Relaxed structures: Mg2TiGeO6

In Mg2TiGeO6, one Mg atom in 8 (site 1 of 2) was replaced by Cu, Sb or Au. All runs used one cell of 40 atoms, in which the atoms and the lattice relaxed.

Cu substituting for Mg (site 1 of 2) in Mg2TiGeO6 (R3), 1 in 8, spin-polarized, relaxed in PBEsol (Quantum ESPRESSO):
{"group": "R3", "cell": {"a": 10.033, "c": 13.767}, "sites": [["Cu", "3a", 0, 0, 0.3556], ["Ge", "3a", 0, 0, 0.8511], ["Ge", "9b", 0.1669, 0.3343, 0.1842], ["Mg", "3a", 0, 0, 0.641], ["Mg", "9b", 0.1667, 0.3337, 0.6885], ["Mg", "9b", 0.1673, 0.3351, 0.9749], ["O", "9b", 0.0067, 0.3188, 0.5796], ["O", "9b", 0.0068, 0.819, 0.5797], ["O", "9b", 0.0136, 0.8531, 0.2458], ["O", "9b", 0.0211, 0.6806, 0.0892], ["O", "9b", 0.0216, 0.1804, 0.0893], ["O", "9b", 0.1534, 0.0081, 0.7557], ["O", "9b", 0.1586, 0.4792, 0.0886], ["O", "9b", 0.1733, 0.1527, 0.9131], ["Ti", "3a", 0, 0, 0.1474], ["Ti", "9b", 0.1659, 0.8323, 0.4796]]}

Sb substituting for Mg (site 1 of 2) in Mg2TiGeO6 (R3), 1 in 8, spin-polarized, relaxed in PBEsol (Quantum ESPRESSO):
{"group": "R3", "cell": {"a": 10.177, "c": 13.865}, "sites": [["Ge", "3a", 0, 0, 0.8487], ["Ge", "9b", 0.1656, 0.3338, 0.1841], ["Mg", "3a", 0, 0, 0.6421], ["Mg", "9b", 0.0033, 0.5022, 0.3576], ["Mg", "9b", 0.0101, 0.5034, 0.641], ["O", "9b", 0.0053, 0.8212, 0.5771], ["O", "9b", 0.0066, 0.3184, 0.5807], ["O", "9b", 0.0091, 0.8479, 0.2439], ["O", "9b", 0.0186, 0.1761, 0.0883], ["O", "9b", 0.0255, 0.6806, 0.0882], ["O", "9b", 0.1368, 0.4584, 0.087], ["O", "9b", 0.1501, 0.006, 0.7566], ["O", "9b", 0.1722, 0.1494, 0.9137], ["Sb", "3a", 0, 0, 0.3604], ["Ti", "3a", 0, 0, 0.1414], ["Ti", "9b", 0.1685, 0.8284, 0.4842]]}

Au substituting for Mg (site 1 of 2) in Mg2TiGeO6 (R3), 1 in 8, spin-polarized, relaxed in PBEsol (Quantum ESPRESSO):
40
Lattice="5.0203 2.8782 -4.6231 -5.0287 2.906 -4.6148 -0.0198 5.9023 4.6929" pbc="T T T"
Ge -0.007 5.792 -7.152
O 0.688 4.455 -5.88
O -1.478 5.863 -5.859
O 0.787 7.085 -5.834
Mg 2.5 4.335 -4.948
Mg -2.502 4.374 -4.907
Mg -0.008 8.755 -4.912
Mg -0.019 5.864 -4.246
O 1.63 3.071 -3.466
O -3.382 3.111 -3.377
O 4.042 4.208 -3.417
O -0.973 4.296 -3.368
O -3.195 5.803 -3.388
O 1.818 5.764 -3.374
O -0.916 7.505 -3.361
O 1.521 8.63 -3.388
O -0.667 10.185 -3.365
Ge 0.016 2.959 -2.555
Ge -2.565 7.31 -2.513
Ge 2.473 7.287 -2.524
Ti 2.551 4.366 -2.057
Ti -2.533 4.355 -2.015
Ti -0.058 8.814 -2.012
O 0.932 3.964 -1.253
O 3.177 5.943 -1.213
O -1.959 5.991 -1.216
O -4.04 7.415 -1.194
O 1.018 7.445 -1.227
O -1.713 8.607 -1.159
O 3.296 8.563 -1.17
O 0.697 1.483 -1.149
O -1.512 3.056 -1.15
Au -0.06 5.846 -0.298
Mg -0.004 2.914 0.365
Mg 2.505 7.345 0.381
Mg -2.541 7.368 0.418
O -0.882 4.533 1.292
O 1.545 5.811 1.295
O -0.809 7.397 1.478
Ti -0.032 5.945 2.682
